Relaxed structures: SnGeSi4N8

In SnGeSi4N8, one Si atom in 8 (site 3 of 4) was replaced by Al or Ga. All runs used one cell of 28 atoms, in which the atoms and the lattice relaxed.

Al substituting for Si (site 3 of 4) in SnGeSi4N8 (Pm), 1 in 8, spin-polarized, relaxed in PBEsol (VASP):
28
Lattice="0 -6.0668 0 8.0067 0 -0.0255 3.9807 -3.0334 6.8538" pbc="T T T"
N 5.494 -5.308 0.279
N 5.465 -2.275 0.26
Si 5.504 -3.77 1.225
Si 5.504 -0.78 1.225
Sn 2.314 -3.792 1.575
Sn 2.314 -0.758 1.575
N 1.27 -5.308 2.145
N 9.236 -2.275 2.134
N 6.849 -6.902 2.28
N 4.168 -6.833 2.343
N 4.168 -3.784 2.343
N 6.849 -3.714 2.28
Al 7.62 -5.308 2.796
Si 7.655 -2.275 2.767
Si 4.28 -6.826 4.079
Si 4.28 -3.791 4.079
N 7.949 -2.275 4.514
N 5.077 -5.308 4.57
N 7.975 -5.308 4.605
N 5.055 -2.275 4.587
N 10.65 -6.825 4.745
N 10.65 -3.792 4.745
Ge 9.691 -8.342 5.249
Ge 9.693 -5.308 5.255
Si 6.527 -8.342 5.537
Si 6.542 -5.308 5.553
N 6.525 -6.829 6.413
N 6.525 -3.788 6.413

Ga substituting for Si (site 3 of 4) in SnGeSi4N8 (Pm), 1 in 8, spin-polarized, relaxed in PBEsol (VASP):
28
Lattice="0 -6.0756 0 8.026 0 -0.0465 3.9723 -3.0378 6.8441" pbc="T T T"
N 5.499 -5.316 0.28
N 5.452 -2.278 0.263
Si 5.487 -3.776 1.224
Si 5.487 -0.781 1.224
Sn 2.309 -3.791 1.564
Sn 2.309 -0.765 1.564
N 1.159 -5.316 1.823
N 9.266 -2.278 2.16
N 6.826 -6.946 2.277
N 4.156 -6.836 2.35
N 4.156 -3.797 2.35
N 6.826 -3.686 2.277
Ga 7.63 -5.316 2.747
Si 7.67 -2.278 2.764
Si 4.289 -6.836 4.086
Si 4.289 -3.796 4.086
N 7.964 -2.278 4.506
N 5.088 -5.316 4.574
N 8.026 -5.316 4.587
N 5.061 -2.278 4.597
N 10.673 -6.832 4.733
N 10.673 -3.8 4.733
Ge 9.708 -8.354 5.236
Ge 9.733 -5.316 5.268
Si 6.542 -8.354 5.536
Si 6.577 -5.316 5.529
N 6.575 -6.827 6.393
N 6.575 -3.805 6.393
